Relaxed structures: InGa3O6

Biaxial strain was applied to InGa3O6 in the (100) plane. Positive strain is tensile. Indices refer to the conventional cell of the ordered crystal (Cm). The atoms and the rest of the lattice relaxed, so that the only stress is the imposed one.

InGa3O6 (Cm), +1.2% biaxial strain in the (100) plane, relaxed in PBE (VASP):
{"group": "Cm", "cell": {"a": 12.351, "b": 3.202, "c": 6.221, "beta": 105.16}, "sites": [["Ga", "2a", 0.1602, 0.5, 0.3187], ["Ga", "2a", 0.3405, 0, 0.6795], ["Ga", "2a", 0.4045, 0.5, 0.1986], ["In", "2a", 0.1016, 0, 0.8063], ["O", "2a", 0.1704, 0, 0.1392], ["O", "2a", 0.1773, 0, 0.5481], ["O", "2a", 0.3275, 0.5, 0.8867], ["O", "2a", 0.3297, 0.5, 0.4359], ["O", "2a", 0.4917, 0, 0.2463], ["O", "2a", 0.4966, 0, 0.7407]]}

InGa3O6 (Cm), +2.4% biaxial strain in the (100) plane, relaxed in PBE (VASP):
{"group": "Cm", "cell": {"a": 12.124, "b": 3.24, "c": 6.295, "beta": 105.75}, "sites": [["Ga", "2a", 0.1589, 0.5, 0.3177], ["Ga", "2a", 0.3415, 0, 0.6749], ["Ga", "2a", 0.4018, 0.5, 0.1947], ["In", "2a", 0.1074, 0, 0.8102], ["O", "2a", 0.0003, 0.5, 0.7497], ["O", "2a", 0.1714, 0, 0.1427], ["O", "2a", 0.1757, 0, 0.5441], ["O", "2a", 0.323, 0.5, 0.884], ["O", "2a", 0.3313, 0.5, 0.4381], ["O", "2a", 0.4888, 0, 0.2438]]}

InGa3O6 (Cm), +3.6% biaxial strain in the (100) plane, relaxed in PBE (VASP):
{"group": "Cm", "cell": {"a": 11.79, "b": 3.278, "c": 6.368, "beta": 106.23}, "sites": [["Ga", "2a", 0.1563, 0.5, 0.3178], ["Ga", "2a", 0.344, 0, 0.6602], ["Ga", "2a", 0.3968, 0.5, 0.1868], ["In", "2a", 0.1183, 0, 0.8182], ["O", "2a", 0.0059, 0.5, 0.7651], ["O", "2a", 0.1734, 0, 0.5381], ["O", "2a", 0.1745, 0, 0.1498], ["O", "2a", 0.3124, 0.5, 0.8818], ["O", "2a", 0.3347, 0.5, 0.4431], ["O", "2a", 0.4837, 0, 0.2392]]}

InGa3O6 (Cm), +3.6% biaxial strain in the (100) plane, other dimensions held, relaxed in PBE (VASP):
{"group": "Cm", "cell": {"a": 12.579, "b": 3.278, "c": 6.368, "beta": 105.06}, "sites": [["Ga", "2a", 0.0916, 0, 0.7975], ["Ga", "2a", 0.1594, 0.5, 0.3123], ["Ga", "2a", 0.3384, 0, 0.6838], ["In", "2a", 0.4036, 0.5, 0.1968], ["O", "2a", 0.0049, 0.5, 0.2695], ["O", "2a", 0.0071, 0.5, 0.749], ["O", "2a", 0.1633, 0, 0.11], ["O", "2a", 0.1735, 0, 0.5748], ["O", "2a", 0.3191, 0.5, 0.442], ["O", "2a", 0.3392, 0.5, 0.8643]]}
